Relaxed structures: Li2AgSn

In Li2AgSn, every Ag atom was replaced by Cd or Pt. Each began in the structure of Li2AgSn, and the atoms and the lattice relaxed within its symmetry.

Li2AgSn (F-43m), relaxed in AM05 (VASP):
{"group": "F-43m", "cell": {"a": 6.491}, "sites": [["Ag", "4b", 0, 0, 0.5], ["Li", "4a", 0, 0, 0], ["Li", "4c", 0.25, 0.25, 0.25], ["Sn", "4d", 0.25, 0.25, 0.75]]}

Li2AgSn (F-43m), relaxed in vdW-DF2 (VASP):
{"group": "F-43m", "cell": {"a": 6.792}, "sites": [["Ag", "4b", 0, 0, 0.5], ["Li", "4a", 0, 0, 0], ["Li", "4c", 0.25, 0.25, 0.25], ["Sn", "4d", 0.25, 0.25, 0.75]]}

Li2AgSn (F-43m), relaxed in r2SCAN+SOC (our DFT code):
{"group": "F-43m", "cell": {"a": 6.541}, "sites": [["Ag", "4b", 0, 0, 0.5], ["Li", "4a", 0, 0, 0], ["Li", "4c", 0.25, 0.25, 0.25], ["Sn", "4d", 0.25, 0.25, 0.75]]}

Li2AgSn (F-43m), relaxed in HSE06 (our DFT code):
{"group": "F-43m", "cell": {"a": 6.552}, "sites": [["Ag", "4b", 0, 0, 0.5], ["Li", "4a", 0, 0, 0], ["Li", "4c", 0.25, 0.25, 0.25], ["Sn", "4d", 0.25, 0.25, 0.75]]}

Li2AgSn (F-43m), relaxed in HISS (our DFT code):
{"group": "F-43m", "cell": {"a": 6.553}, "sites": [["Ag", "4b", 0, 0, 0.5], ["Li", "4a", 0, 0, 0], ["Li", "4c", 0.25, 0.25, 0.25], ["Sn", "4d", 0.25, 0.25, 0.75]]}

Li2AgSn (F-43m), relaxed in optB88-vdW (SIESTA):
{"group": "F-43m", "cell": {"a": 6.615}, "sites": [["Ag", "4b", 0, 0, 0.5], ["Li", "4a", 0, 0, 0], ["Li", "4c", 0.25, 0.25, 0.25], ["Sn", "4d", 0.25, 0.25, 0.75]]}

Li2CdSn (F-43m), unstable to distortion according to a learned potential, relaxed in HISS (our DFT code):
{"group": "F-43m", "cell": {"a": 6.754}, "sites": [["Cd", "4b", 0, 0, 0.5], ["Li", "4a", 0, 0, 0], ["Li", "4c", 0.25, 0.25, 0.25], ["Sn", "4d", 0.25, 0.25, 0.75]]}

Li2CdSn (F-43m), unstable to distortion according to a learned potential, relaxed in optB88-vdW (SIESTA):
{"group": "F-43m", "cell": {"a": 6.845}, "sites": [["Cd", "4b", 0, 0, 0.5], ["Li", "4a", 0, 0, 0], ["Li", "4c", 0.25, 0.25, 0.25], ["Sn", "4d", 0.25, 0.25, 0.75]]}

Li2PtSn (F-43m), relaxed in r2SCAN (our DFT code):
{"group": "F-43m", "cell": {"a": 6.305}, "sites": [["Li", "4a", 0, 0, 0], ["Li", "4c", 0.25, 0.25, 0.25], ["Pt", "4b", 0, 0, 0.5], ["Sn", "4d", 0.25, 0.25, 0.75]]}

Li2PtSn (F-43m), relaxed in PBEsol (our DFT code):
{"group": "F-43m", "cell": {"a": 6.274}, "sites": [["Li", "4a", 0, 0, 0], ["Li", "4c", 0.25, 0.25, 0.25], ["Pt", "4b", 0, 0, 0.5], ["Sn", "4d", 0.25, 0.25, 0.75]]}

Li2PtSn (F-43m), relaxed in AM05 (VASP):
{"group": "F-43m", "cell": {"a": 6.27}, "sites": [["Li", "4a", 0, 0, 0], ["Li", "4c", 0.25, 0.25, 0.25], ["Pt", "4b", 0, 0, 0.5], ["Sn", "4d", 0.25, 0.25, 0.75]]}

Li2PtSn (F-43m), relaxed in vdW-DF2 (VASP):
{"group": "F-43m", "cell": {"a": 6.536}, "sites": [["Li", "4a", 0, 0, 0], ["Li", "4c", 0.25, 0.25, 0.25], ["Pt", "4b", 0, 0, 0.5], ["Sn", "4d", 0.25, 0.25, 0.75]]}

Li2PtSn (F-43m), relaxed in r2SCAN+SOC (our DFT code):
{"group": "F-43m", "cell": {"a": 6.297}, "sites": [["Li", "4a", 0, 0, 0], ["Li", "4c", 0.25, 0.25, 0.25], ["Pt", "4b", 0, 0, 0.5], ["Sn", "4d", 0.25, 0.25, 0.75]]}

Li2PtSn (F-43m), relaxed in HSE06 (our DFT code):
{"group": "F-43m", "cell": {"a": 6.296}, "sites": [["Li", "4a", 0, 0, 0], ["Li", "4c", 0.25, 0.25, 0.25], ["Pt", "4b", 0, 0, 0.5], ["Sn", "4d", 0.25, 0.25, 0.75]]}

Li2PtSn (F-43m), relaxed in HISS (our DFT code):
{"group": "F-43m", "cell": {"a": 6.284}, "sites": [["Li", "4a", 0, 0, 0], ["Li", "4c", 0.25, 0.25, 0.25], ["Pt", "4b", 0, 0, 0.5], ["Sn", "4d", 0.25, 0.25, 0.75]]}

Li2PtSn (F-43m), relaxed in optB88-vdW (SIESTA):
{"group": "F-43m", "cell": {"a": 6.398}, "sites": [["Li", "4a", 0, 0, 0], ["Li", "4c", 0.25, 0.25, 0.25], ["Pt", "4b", 0, 0, 0.5], ["Sn", "4d", 0.25, 0.25, 0.75]]}
